Relaxed structures: OsP4

In OsP4, one P atom in 36 (site 4 of 6) was replaced by Si or S. All runs used one cell of 45 atoms, in which the atoms and the lattice relaxed.

OsP4 (P-1), relaxed in HSE06:
{"group": "P-1", "cell": {"a": 4.709, "b": 7.153, "c": 7.532, "alpha": 111.32, "beta": 90.35, "gamma": 100.31}, "sites": [["Os", "1a", 0, 0, 0], ["Os", "2i", 0.0594, 0.6282, 0.3281], ["P", "2i", 0.1784, 0.1614, 0.7855], ["P", "2i", 0.2052, 0.7031, 0.8755], ["P", "2i", 0.2721, 0.4278, 0.4515], ["P", "2i", 0.342, 0.9139, 0.5619], ["P", "2i", 0.3922, 0.1702, 0.2316], ["P", "2i", 0.4018, 0.6333, 0.0996]]}

Si substituting for P (site 4 of 6) in OsP4 (P-1), 1 in 36, relaxed in r2SCAN:
45
Lattice="3.3644 4.2838 7.036 4.7907 2.7949 -7.049 -6.022 7.0774 0.0221" pbc="T T T"
Os -1.217 9.855 -7.013
P 1.153 6.992 -6.307
P 3.421 4.475 -6.187
Os -0.48 6.325 -4.722
P 3.037 2.168 -3.948
P 0.763 4.548 -3.86
P 5.487 4.582 -3.883
P 1.749 9.284 -3.933
P 2.711 5.321 -3.196
P 0.466 7.705 -3.085
Os 3.991 3.561 -2.327
Os 2.717 10.653 -2.277
P -2.907 6.529 -1.615
P 1.816 6.522 -1.63
P 6.534 6.522 -1.637
P 0.645 1.74 -1.511
P -0.639 8.833 -1.507
P 4.067 8.802 -1.508
P 0.07 5.332 -0.87
P 4.795 5.33 -0.872
P 2.361 2.877 -0.718
P 1.074 9.97 -0.69
Os -1.286 7.092 0.006
Os 3.418 7.065 0.005
P 1.057 4.193 0.702
P -0.233 11.273 0.73
P -2.651 8.832 0.888
P 2.076 8.825 0.876
P 2.777 5.336 1.51
P -1.927 5.381 1.525
P 1.489 12.405 1.528
P 0.341 7.643 1.639
P 5.034 7.612 1.63
P -4.401 7.652 1.65
Os -0.627 3.504 2.236
Os -1.86 10.596 2.336
P 1.67 6.455 3.08
P -0.575 8.845 3.192
Si 0.359 4.868 3.937
P -3.369 9.602 3.889
P 1.373 9.603 3.877
P -0.912 11.974 3.97
Os 2.622 7.84 4.743
P -1.282 9.627 6.191
P 0.996 7.158 6.333

Si substituting for P (site 4 of 6) in OsP4 (P-1), 1 in 36, relaxed in PBEsol:
45
Lattice="3.348 4.2687 6.9981 4.7623 2.7987 -7.0169 -5.9766 7.052 0.0146" pbc="T T T"
Os -1.197 9.833 -6.986
P 1.157 6.974 -6.275
P 3.41 4.472 -6.164
Os -0.467 6.315 -4.706
P 3.025 2.176 -3.932
P 5.446 4.586 -3.862
P 1.743 9.278 -3.919
P 0.756 4.538 -3.834
P 2.709 5.313 -3.199
P 0.467 7.689 -3.077
Os 3.969 3.559 -2.318
Os 2.707 10.624 -2.262
P -2.883 6.509 -1.611
P 1.807 6.511 -1.627
P 6.504 6.516 -1.623
P 0.629 1.735 -1.496
P -0.64 8.817 -1.503
P 4.031 8.779 -1.509
P 0.056 5.317 -0.881
P 4.765 5.317 -0.879
P 2.353 2.879 -0.724
P 1.08 9.946 -0.695
Os 3.402 7.042 -0.001
Os -1.273 7.075 -0.001
P 1.05 4.181 0.691
P -0.221 11.24 0.72
P -2.612 8.814 0.878
P 2.086 8.805 0.869
P 2.773 5.318 1.498
P -1.9 5.371 1.515
P 1.507 12.369 1.504
P -4.363 7.625 1.626
P 0.35 7.615 1.619
P 5.01 7.59 1.613
Os -0.628 3.493 2.202
Os -1.833 10.568 2.313
P 1.661 6.434 3.063
P -0.573 8.812 3.18
P 1.382 9.573 3.835
Si 0.359 4.835 3.915
P -3.325 9.573 3.858
P -0.892 11.937 3.939
Os 2.615 7.808 4.712
P -1.274 9.588 6.152
P 0.996 7.133 6.284
